BaRh3Cd2 (P6/mmm)

BaRh3Cd2 was modelled from BaRh3Sn2 (P6/mmm) by replacing Sn by Cd.

Method
r2SCAN: meta-GGA DFT (our DFT code), gave the structure
HSE06: hybrid DFT (our DFT code), at the r2SCAN geometry
PBEsol: plane-wave DFT (our DFT code), relaxed for itself
HSE12+SOC: hybrid DFT (our DFT code), at the r2SCAN geometry

Computing times, on virtual CPUs of a shared AMD EPYC server
Method | k-points | One run
r2SCAN (our DFT code) | 7×7×9 | 37 s on 1 CPU
r2SCAN (GPAW) | 7×7×9 | not given
PBEsol (our DFT code) | 7×7×9 | 24 s on 1 CPU
r2SCAN-L (VASP) | 7×7×9 | not given
r2SCAN+SOC (our DFT code) | 7×7×9 | 77 s on 1 CPU
HSE06 (our DFT code) | 6×6×7 | 83 s on 4 CPUs
HSE12+SOC (our DFT code) | 6×6×7 | 94 s on 16 CPUs
RPA@r2SCAN (VASP) | n/a | not given
One run is the wall time to compute the 6-atom cell from scratch, at fixed geometry with those k-points, plus any analysis of its bands, orbitals and charges, which differs between methods. The RPA's time for a cell covers about twenty starts of its program, on the primitive cell and several k-meshes, which count as one run.

HSE06 tends to make a metal's bands too wide and its moments too large, so a GGA is often nearer to measurement. HSE12+SOC tends to make a metal's bands too wide and its moments too large, so a GGA is often nearer to measurement. HSE12 is a refit of the screened hybrid HSE06, with more exact exchange. The density of states is a broadened average over interpolated bands, and can be 20% or more from the value at the Fermi level itself.

Structure
data_BaRh3Cd2
_symmetry_space_group_name_H-M 'P6/mmm'
_symmetry_Int_Tables_number 191
_cell_length_a 5.736
_cell_length_b 5.736
_cell_length_c 4.317
_cell_angle_alpha 90
_cell_angle_beta 90
_cell_angle_gamma 120
loop_
_atom_site_label
_atom_site_fract_x
_atom_site_fract_y
_atom_site_fract_z
Rh1 0 0.5 0.5
Cd1 0.3333 0.6667 0
Ba1 0 0 0

Properties
Formation energy (eV/atom): r2SCAN gives −0.153, PBEsol gives −0.078
Volume per atom (Å³): r2SCAN gives 20.50, PBEsol gives 19.89
Bulk modulus (GPa): PBEsol gives 110
Density of states at E_F (states/eV per atom): r2SCAN gives 1.07, HSE06 gives 0.46, PBEsol gives 1.23, HSE12+SOC gives 0.45
Shear modulus (GPa): PBEsol gives 47
Debye temperature from elasticity (K): PBEsol gives 276
Highest phonon at Γ (cm⁻¹): PBEsol gives 239

It has no band gap in r2SCAN, and the states at the Fermi level are mainly Rh d. It has none in HSE06 or HSE12+SOC either.

Stability
At 0 K, PBEsol finds it unstable, with imaginary vibration at the zone centre (down to 61i cm⁻¹). The RPA's numerical error is about 5 meV per atom in a crystal with a clear gap and 15 in one without, or at times three times that, so it doesn't resolve smaller differences. In RPA@r2SCAN (VASP), at the r2SCAN geometry, this crystal's formation energy from the elements is −0.130 eV/atom.